Relaxed structures: Pb2Sn4Se5Te

In Pb2Sn4Se5Te, every Pb atom was replaced by Mg, Ge, Cd or Hg. Each began in the structure of Pb2Sn4Se5Te, and the atoms and the lattice relaxed within its symmetry.

Pb2Sn4Se5Te (P3m1), relaxed in LDA (CP2K):
{"group": "P3m1", "cell": {"a": 4.236, "c": 20.765}, "sites": [["Pb", "1b", "1/3", "2/3", 0.0076], ["Pb", "1b", "1/3", "2/3", 0.4971], ["Se", "1a", 0, 0, 0.4154], ["Se", "1b", "1/3", "2/3", 0.2548], ["Se", "1b", "1/3", "2/3", 0.7445], ["Se", "1c", "2/3", "1/3", 0.0943], ["Se", "1c", "2/3", "1/3", 0.5842], ["Sn", "1a", 0, 0, 0.1718], ["Sn", "1a", 0, 0, 0.6614], ["Sn", "1c", "2/3", "1/3", 0.3328], ["Sn", "1c", "2/3", "1/3", 0.8217], ["Te", "1a", 0, 0, 0.9145]]}

Mg2Sn4Se5Te (P3m1), relaxed in LDA (CP2K):
{"group": "P3m1", "cell": {"a": 4.141, "c": 20.165}, "sites": [["Mg", "1b", "1/3", "2/3", 0.0111], ["Mg", "1b", "1/3", "2/3", 0.5], ["Se", "1a", 0, 0, 0.4252], ["Se", "1b", "1/3", "2/3", 0.253], ["Se", "1b", "1/3", "2/3", 0.742], ["Se", "1c", "2/3", "1/3", 0.0795], ["Se", "1c", "2/3", "1/3", 0.5693], ["Sn", "1a", 0, 0, 0.1701], ["Sn", "1a", 0, 0, 0.6591], ["Sn", "1c", "2/3", "1/3", 0.3393], ["Sn", "1c", "2/3", "1/3", 0.8277], ["Te", "1a", 0, 0, 0.9236]]}

Ge2Sn4Se5Te (P3m1), relaxed in LDA (CP2K):
{"group": "P3m1", "cell": {"a": 4.114, "c": 20.491}, "sites": [["Ge", "1b", "1/3", "2/3", 0.0045], ["Ge", "1b", "1/3", "2/3", 0.4936], ["Se", "1a", 0, 0, 0.4284], ["Se", "1b", "1/3", "2/3", 0.2579], ["Se", "1b", "1/3", "2/3", 0.7476], ["Se", "1c", "2/3", "1/3", 0.0875], ["Se", "1c", "2/3", "1/3", 0.5772], ["Sn", "1a", 0, 0, 0.1636], ["Sn", "1a", 0, 0, 0.6533], ["Sn", "1c", "2/3", "1/3", 0.3345], ["Sn", "1c", "2/3", "1/3", 0.8236], ["Te", "1a", 0, 0, 0.9284]]}

Cd2Sn4Se5Te (P3m1), unstable to distortion according to a learned potential, relaxed in LDA (CP2K):
{"group": "P3m1", "cell": {"a": 4.178, "c": 20.025}, "sites": [["Cd", "1b", "1/3", "2/3", 0.0096], ["Cd", "1b", "1/3", "2/3", 0.4995], ["Se", "1a", 0, 0, 0.4232], ["Se", "1b", "1/3", "2/3", 0.2532], ["Se", "1b", "1/3", "2/3", 0.7423], ["Se", "1c", "2/3", "1/3", 0.0827], ["Se", "1c", "2/3", "1/3", 0.5727], ["Sn", "1a", 0, 0, 0.1699], ["Sn", "1a", 0, 0, 0.6593], ["Sn", "1c", "2/3", "1/3", 0.3384], ["Sn", "1c", "2/3", "1/3", 0.8268], ["Te", "1a", 0, 0, 0.9223]]}

Hg2Sn4Se5Te (P3m1), unstable to distortion according to a learned potential, relaxed in r2SCAN (our DFT code):
{"group": "P3m1", "cell": {"a": 4.263, "c": 20.374}, "sites": [["Hg", "1b", "1/3", "2/3", 0.0077], ["Hg", "1b", "1/3", "2/3", 0.4982], ["Se", "1a", 0, 0, 0.42], ["Se", "1b", "1/3", "2/3", 0.2546], ["Se", "1b", "1/3", "2/3", 0.7422], ["Se", "1c", "2/3", "1/3", 0.0886], ["Se", "1c", "2/3", "1/3", 0.5773], ["Sn", "1a", 0, 0, 0.1688], ["Sn", "1a", 0, 0, 0.6582], ["Sn", "1c", "2/3", "1/3", 0.3383], ["Sn", "1c", "2/3", "1/3", 0.8269], ["Te", "1a", 0, 0, 0.9192]]}

Hg2Sn4Se5Te (P3m1), unstable to distortion according to a learned potential, relaxed in LDA (CP2K):
{"group": "P3m1", "cell": {"a": 4.189, "c": 19.87}, "sites": [["Hg", "1b", "1/3", "2/3", 0.0091], ["Hg", "1b", "1/3", "2/3", 0.4986], ["Se", "1a", 0, 0, 0.4204], ["Se", "1b", "1/3", "2/3", 0.2541], ["Se", "1b", "1/3", "2/3", 0.7418], ["Se", "1c", "2/3", "1/3", 0.0874], ["Se", "1c", "2/3", "1/3", 0.5763], ["Sn", "1a", 0, 0, 0.1695], ["Sn", "1a", 0, 0, 0.6585], ["Sn", "1c", "2/3", "1/3", 0.3383], ["Sn", "1c", "2/3", "1/3", 0.8266], ["Te", "1a", 0, 0, 0.9194]]}

Cd2Sn4Se5Te (P3m1), held on the lattice of Pb2Sn4Se5Te, relaxed in r2SCAN (our DFT code):
{"group": "P3m1", "cell": {"a": 4.324, "c": 21.569}, "sites": [["Cd", "1b", "1/3", "2/3", 0.0221], ["Cd", "1b", "1/3", "2/3", 0.5127], ["Se", "1a", 0, 0, 0.4139], ["Se", "1b", "1/3", "2/3", 0.2445], ["Se", "1b", "1/3", "2/3", 0.7343], ["Se", "1c", "2/3", "1/3", 0.0717], ["Se", "1c", "2/3", "1/3", 0.5619], ["Sn", "1a", 0, 0, 0.1768], ["Sn", "1a", 0, 0, 0.6665], ["Sn", "1c", "2/3", "1/3", 0.3459], ["Sn", "1c", "2/3", "1/3", 0.8348], ["Te", "1a", 0, 0, 0.915]]}

Cd2Sn4Se5Te (P3m1), held on the lattice of Pb2Sn4Se5Te, relaxed in PBEsol (our DFT code):
{"group": "P3m1", "cell": {"a": 4.277, "c": 20.992}, "sites": [["Cd", "1b", "1/3", "2/3", 0.0151], ["Cd", "1b", "1/3", "2/3", 0.5057], ["Se", "1a", 0, 0, 0.4191], ["Se", "1b", "1/3", "2/3", 0.249], ["Se", "1b", "1/3", "2/3", 0.7387], ["Se", "1c", "2/3", "1/3", 0.077], ["Se", "1c", "2/3", "1/3", 0.5673], ["Sn", "1a", 0, 0, 0.173], ["Sn", "1a", 0, 0, 0.6627], ["Sn", "1c", "2/3", "1/3", 0.3422], ["Sn", "1c", "2/3", "1/3", 0.8309], ["Te", "1a", 0, 0, 0.9194]]}

Cd2Sn4Se5Te (P3m1), held on the lattice of Pb2Sn4Se5Te, relaxed in LDA (CP2K):
{"group": "P3m1", "cell": {"a": 4.232, "c": 20.809}, "sites": [["Cd", "1b", "1/3", "2/3", 0.015], ["Cd", "1b", "1/3", "2/3", 0.5052], ["Se", "1a", 0, 0, 0.419], ["Se", "1b", "1/3", "2/3", 0.2492], ["Se", "1b", "1/3", "2/3", 0.7387], ["Se", "1c", "2/3", "1/3", 0.0776], ["Se", "1c", "2/3", "1/3", 0.5679], ["Sn", "1a", 0, 0, 0.1732], ["Sn", "1a", 0, 0, 0.6626], ["Sn", "1c", "2/3", "1/3", 0.3419], ["Sn", "1c", "2/3", "1/3", 0.8305], ["Te", "1a", 0, 0, 0.9191]]}
